Relaxed structures: LaY2ScP4

In LaY2ScP4, one P atom in 16 (next to 1 La, 2 Sc and 3 Y) was replaced by Si or Sn. All runs used one cell of 32 atoms, in which the atoms and the lattice relaxed.

LaY2ScP4 (P2/m), relaxed in HSE06:
{"group": "P2/m", "cell": {"a": 6.955, "b": 4.026, "c": 6.969, "beta": 109.42}, "sites": [["La", "1a", 0, 0, 0], ["P", "2m", 0.2642, 0, 0.755], ["P", "2n", 0.2644, 0.5, 0.2547], ["Sc", "1e", 0.5, 0.5, 0], ["Y", "1f", 0, 0.5, 0.5], ["Y", "1g", 0.5, 0, 0.5]]}

LaY2ScP4 (P2/m), relaxed in HSE12s:
{"group": "P2/m", "cell": {"a": 6.958, "b": 4.027, "c": 6.972, "beta": 109.42}, "sites": [["La", "1a", 0, 0, 0], ["P", "2m", 0.2642, 0, 0.7549], ["P", "2n", 0.2645, 0.5, 0.2549], ["Sc", "1e", 0.5, 0.5, 0], ["Y", "1f", 0, 0.5, 0.5], ["Y", "1g", 0.5, 0, 0.5]]}

Si substituting for P (next to 1 La, 2 Sc and 3 Y) in LaY2ScP4 (P2/m), 1 in 16, relaxed in r2SCAN:
32
Lattice="0 -8.0879 0 4.6642 -4.044 6.607 -9.3046 0 6.6057" pbc="T T T"
Y -4.655 -8.088 3.312
Y -1.175 -6.041 3.29
Y -1.175 -2.047 3.29
P 3.411 -10.11 4.914
P -3.587 -6.064 4.928
P 3.411 -6.065 4.914
P -3.587 -2.024 4.928
P -6.898 -8.088 4.985
Si 0.112 -8.088 5.011
P -6.895 -4.044 4.99
P 0.096 -4.044 4.984
Sc 1.179 -10.154 6.633
La -9.301 -8.088 6.609
La -2.34 -8.088 6.62
La 4.652 -8.088 6.596
Sc -5.816 -6.049 6.595
Sc 1.179 -6.022 6.633
La -2.315 -4.044 6.603
Sc -5.816 -2.039 6.595
P -4.725 -8.088 8.219
P 2.256 -8.088 8.243
P -4.729 -4.044 8.222
P 2.245 -4.044 8.225
P -1.073 -10.112 8.301
P -8.042 -6.063 8.279
P -1.073 -6.064 8.301
P -8.042 -2.025 8.279
Y -3.474 -10.122 9.914
Y -6.934 -8.088 9.869
Y 0.003 -8.088 9.912
Y -3.474 -6.054 9.914
Y -6.971 -4.044 9.903

Si substituting for P (next to 1 La, 2 Sc and 3 Y) in LaY2ScP4 (P2/m), 1 in 16, relaxed in PBEsol:
32
Lattice="0 -7.9723 0 4.593 -3.9861 6.5108 -9.1676 0 6.5131" pbc="T T T"
Y -1.162 -5.947 3.238
Y -1.162 -2.025 3.238
Y -4.587 -7.972 3.267
P 3.348 -9.965 4.847
P 3.348 -5.98 4.847
P -6.794 -7.972 4.918
Si 0.118 -7.972 4.942
P -3.534 -5.978 4.858
P -6.792 -3.986 4.923
P 0.095 -3.986 4.916
P -3.534 -1.994 4.858
Sc 1.165 -10.021 6.546
La -9.163 -7.972 6.514
La -2.31 -7.972 6.527
La 4.581 -7.972 6.499
Sc -5.732 -5.963 6.502
Sc 1.165 -5.924 6.546
La -2.283 -3.986 6.509
Sc -5.732 -2.009 6.502
P -4.657 -7.972 8.097
P 2.213 -7.972 8.113
P -4.663 -3.986 8.102
P 2.213 -3.986 8.109
P -1.051 -9.966 8.176
P -7.925 -5.977 8.162
P -1.051 -5.978 8.176
P -7.925 -1.995 8.162
Y -6.829 -7.972 9.723
Y -3.426 -9.977 9.772
Y -0.001 -7.972 9.77
Y -3.426 -5.967 9.772
Y -6.871 -3.986 9.761

Si substituting for P (next to 1 La, 2 Sc and 3 Y) in LaY2ScP4 (P2/m), 1 in 16, relaxed in r2SCAN+SOC:
32
Lattice="0 -8.0893 0 4.6621 -4.0447 6.6044 -9.305 0 6.6062" pbc="T T T"
Y -4.655 -8.089 3.313
Y -1.175 -6.042 3.29
Y -1.175 -2.047 3.29
P 3.41 -10.112 4.912
P -3.587 -6.066 4.928
P 3.41 -6.067 4.912
P -3.587 -2.024 4.928
P -6.898 -8.089 4.985
Si 0.11 -8.089 5.01
P -6.895 -4.045 4.991
P 0.095 -4.045 4.982
Sc 1.176 -10.155 6.629
La -9.301 -8.089 6.61
La -2.342 -8.089 6.619
La 4.65 -8.089 6.593
Sc -5.817 -6.05 6.595
Sc 1.176 -6.023 6.629
La -2.317 -4.045 6.602
Sc -5.817 -2.04 6.595
P -4.726 -8.089 8.219
P 2.254 -8.089 8.241
P -4.73 -4.045 8.221
P 2.242 -4.045 8.221
P -1.074 -10.113 8.299
P -8.042 -6.064 8.279
P -1.074 -6.065 8.299
P -8.042 -2.025 8.279
Y -3.475 -10.124 9.913
Y -6.936 -8.089 9.869
Y 0.001 -8.089 9.91
Y -3.475 -6.054 9.913
Y -6.972 -4.045 9.901

Si substituting for P (next to 1 La, 2 Sc and 3 Y) in LaY2ScP4 (P2/m), 1 in 16, relaxed in HSE06:
32
Lattice="0 -8.0631 0 4.6464 -4.0315 6.5868 -9.275 0 6.5897" pbc="T T T"
Y -4.64 -8.063 3.305
Y -1.17 -6.023 3.282
Y -1.17 -2.04 3.282
P 3.398 -10.079 4.899
P -3.576 -6.046 4.917
P 3.398 -6.048 4.899
P -3.576 -2.017 4.917
P -6.875 -8.063 4.974
Si 0.111 -8.063 4.997
P -6.872 -4.032 4.979
P 0.095 -4.032 4.97
Sc 1.172 -10.123 6.614
La -9.272 -8.063 6.592
La -2.332 -8.063 6.601
La 4.633 -8.063 6.576
Sc -5.798 -6.03 6.578
Sc 1.172 -6.003 6.614
La -2.309 -4.032 6.585
Sc -5.798 -2.033 6.578
P -4.712 -8.063 8.195
P 2.246 -8.063 8.219
P -4.717 -4.032 8.199
P 2.232 -4.032 8.197
P -1.073 -10.08 8.278
P -8.017 -6.045 8.256
P -1.073 -6.046 8.278
P -8.017 -2.018 8.256
Y -6.913 -8.063 9.841
Y -3.464 -10.092 9.887
Y 0.001 -8.063 9.884
Y -3.464 -6.035 9.887
Y -6.951 -4.032 9.876

Si substituting for P (next to 1 La, 2 Sc and 3 Y) in LaY2ScP4 (P2/m), 1 in 16, relaxed in HSE12s:
32
Lattice="0 -8.0671 0 4.6481 -4.0335 6.5897 -9.2795 0 6.5934" pbc="T T T"
Y -4.642 -8.067 3.307
Y -1.172 -6.025 3.283
Y -1.172 -2.042 3.283
P 3.398 -10.083 4.899
P 3.398 -6.051 4.899
P -3.578 -6.049 4.918
P -3.578 -2.018 4.918
P -6.877 -8.067 4.977
Si 0.111 -8.067 4.999
P -6.875 -4.034 4.981
P 0.096 -4.034 4.972
Sc 1.172 -10.13 6.619
La -9.276 -8.067 6.596
La -2.333 -8.067 6.604
La 4.634 -8.067 6.579
Sc -5.801 -6.033 6.582
Sc 1.172 -6.004 6.619
La -2.31 -4.034 6.589
Sc -5.801 -2.034 6.582
P -4.714 -8.067 8.199
P 2.245 -8.067 8.223
P -4.72 -4.034 8.204
P 2.231 -4.034 8.202
P -1.073 -10.086 8.284
P -8.021 -6.048 8.262
P -1.073 -6.048 8.284
P -8.021 -2.019 8.262
Y -6.915 -8.067 9.844
Y -3.466 -10.097 9.892
Y 0 -8.067 9.889
Y -3.466 -6.038 9.892
Y -6.955 -4.034 9.882

Sn substituting for P (next to 1 La, 2 Sc and 3 Y) in LaY2ScP4 (P2/m), 1 in 16, relaxed in r2SCAN:
32
Lattice="0 -8.1149 0 4.6716 -4.0575 6.6235 -9.3527 0 6.6458" pbc="T T T"
Y -4.689 -8.115 3.346
Y -1.22 -6.001 3.265
Y -1.22 -2.114 3.265
P 3.423 -10.149 4.918
P 3.423 -6.081 4.918
P -6.933 -8.115 5.017
Sn 0.143 -8.115 5.049
P -3.611 -6.081 4.95
P -6.934 -4.057 5.018
P 0.09 -4.057 5.007
P -3.611 -2.034 4.95
La -9.338 -8.115 6.645
La 4.652 -8.115 6.596
Sc -5.859 -6.05 6.62
La -2.341 -4.057 6.633
Sc -5.859 -2.065 6.62
Sc 1.195 -10.282 6.716
La -2.426 -8.115 6.685
Sc 1.195 -5.948 6.716
P -1.095 -10.15 8.338
P -4.749 -8.115 8.251
P 2.237 -8.115 8.257
P -8.088 -6.078 8.313
P -1.095 -6.08 8.338
P -4.762 -4.057 8.257
P 2.258 -4.057 8.283
P -8.088 -2.037 8.313
Y -6.906 -8.115 9.846
Y -7.014 -4.057 9.945
Y -3.501 -10.17 9.963
Y -0.028 -8.115 9.95
Y -3.501 -6.06 9.963

Sn substituting for P (next to 1 La, 2 Sc and 3 Y) in LaY2ScP4 (P2/m), 1 in 16, relaxed in PBEsol:
32
Lattice="0 -8.0042 0 4.5982 -4.0021 6.5282 -9.2133 0 6.5554" pbc="T T T"
Y -1.206 -5.909 3.215
Y -1.206 -2.096 3.215
Y -4.617 -8.004 3.301
P 3.351 -10.007 4.853
P -3.555 -5.999 4.882
P 3.351 -6.001 4.853
P 0.089 -4.002 4.942
P -3.555 -2.005 4.882
P -6.83 -8.004 4.95
Sn 0.159 -8.004 4.984
P -6.831 -4.002 4.953
La 4.576 -8.004 6.499
Sc -5.773 -5.97 6.527
La -2.307 -4.002 6.541
Sc -5.773 -2.034 6.527
Sc 1.183 -10.157 6.636
La -9.202 -8.004 6.551
La -2.388 -8.004 6.59
Sc 1.183 -5.852 6.636
P -4.678 -8.004 8.125
P 2.188 -8.004 8.124
P -4.696 -4.002 8.139
P -1.075 -10.01 8.215
P -7.973 -5.996 8.199
P -1.075 -5.999 8.215
P 2.232 -4.002 8.181
P -7.973 -2.008 8.199
Y -6.799 -8.004 9.698
Y -3.453 -10.03 9.822
Y -0.033 -8.004 9.812
Y -3.453 -5.979 9.822
Y -6.915 -4.002 9.805

Sn substituting for P (next to 1 La, 2 Sc and 3 Y) in LaY2ScP4 (P2/m), 1 in 16, relaxed in r2SCAN+SOC:
32
Lattice="0 -8.1171 0 4.6696 -4.0585 6.6253 -9.35 0 6.6484" pbc="T T T"
Y -4.687 -8.117 3.349
Y -1.219 -6.002 3.267
Y -1.219 -2.115 3.267
P 3.418 -10.151 4.918
P 3.418 -6.084 4.918
P -6.932 -8.117 5.018
P -3.608 -6.083 4.953
P -6.932 -4.059 5.02
P 0.09 -4.059 5.01
P -3.608 -2.034 4.953
Sn 0.147 -8.117 5.052
La -9.337 -8.117 6.645
La 4.648 -8.117 6.596
Sc -5.858 -6.052 6.622
La -2.34 -4.059 6.636
Sc -5.858 -2.065 6.622
Sc 1.192 -10.285 6.721
La -2.423 -8.117 6.686
Sc 1.192 -5.949 6.721
P -1.095 -10.153 8.342
P -4.746 -8.117 8.252
P 2.237 -8.117 8.262
P -8.087 -6.079 8.314
P -1.095 -6.081 8.342
P -4.761 -4.059 8.26
P 2.257 -4.059 8.287
P -8.087 -2.038 8.314
Y -6.904 -8.117 9.845
Y -7.013 -4.059 9.947
Y -3.501 -10.172 9.966
Y -0.028 -8.117 9.955
Y -3.501 -6.062 9.966

Sn substituting for P (next to 1 La, 2 Sc and 3 Y) in LaY2ScP4 (P2/m), 1 in 16, relaxed in HSE06:
32
Lattice="0 -8.0916 0 4.6501 -4.0458 6.6052 -9.3213 0 6.6356" pbc="T T T"
Y -4.673 -8.092 3.344
Y -1.215 -5.982 3.26
Y -1.215 -2.109 3.26
P 3.401 -10.118 4.902
P -3.598 -6.064 4.943
P 3.401 -6.065 4.902
P -3.598 -2.027 4.943
P -6.909 -8.092 5.012
Sn 0.15 -8.092 5.038
P -6.912 -4.046 5.01
P 0.088 -4.046 4.998
La -9.309 -8.092 6.63
La 4.626 -8.092 6.575
Sc -5.841 -6.033 6.606
La -2.335 -4.046 6.62
Sc -5.841 -2.059 6.606
Sc 1.184 -10.256 6.706
La -2.414 -8.092 6.67
Sc 1.184 -5.927 6.706
P -4.734 -8.092 8.228
P 2.223 -8.092 8.237
P -4.75 -4.046 8.239
P -1.098 -10.121 8.322
P -8.064 -6.06 8.293
P -1.098 -6.062 8.322
P 2.244 -4.046 8.265
P -8.064 -2.032 8.293
Y -6.883 -8.092 9.816
Y -3.493 -10.141 9.942
Y -0.033 -8.092 9.929
Y -3.493 -6.042 9.942
Y -6.995 -4.046 9.923

Sn substituting for P (next to 1 La, 2 Sc and 3 Y) in LaY2ScP4 (P2/m), 1 in 16, relaxed in HSE12s:
32
Lattice="0 -8.0957 0 4.652 -4.0479 6.6085 -9.3257 0 6.6392" pbc="T T T"
Y -4.675 -8.096 3.346
Y -1.216 -5.984 3.262
Y -1.216 -2.112 3.262
P 3.401 -10.123 4.904
P -3.6 -6.067 4.945
P 3.401 -6.068 4.904
P -3.6 -2.028 4.945
P -6.911 -8.096 5.014
Sn 0.151 -8.096 5.04
P -6.914 -4.048 5.011
P 0.088 -4.048 5
La -9.313 -8.096 6.634
La 4.628 -8.096 6.578
Sc -5.843 -6.036 6.609
La -2.337 -4.048 6.624
Sc -5.843 -2.06 6.609
Sc 1.185 -10.263 6.712
La -2.415 -8.096 6.673
Sc 1.185 -5.928 6.712
P -4.736 -8.096 8.232
P 2.222 -8.096 8.241
P -4.754 -4.048 8.244
P -1.097 -10.127 8.328
P -8.067 -6.063 8.299
P -1.097 -6.065 8.328
P 2.245 -4.048 8.27
P -8.067 -2.033 8.299
Y -6.885 -8.096 9.819
Y -3.495 -10.146 9.947
Y -0.033 -8.096 9.935
Y -3.495 -6.045 9.947
Y -6.999 -4.048 9.929
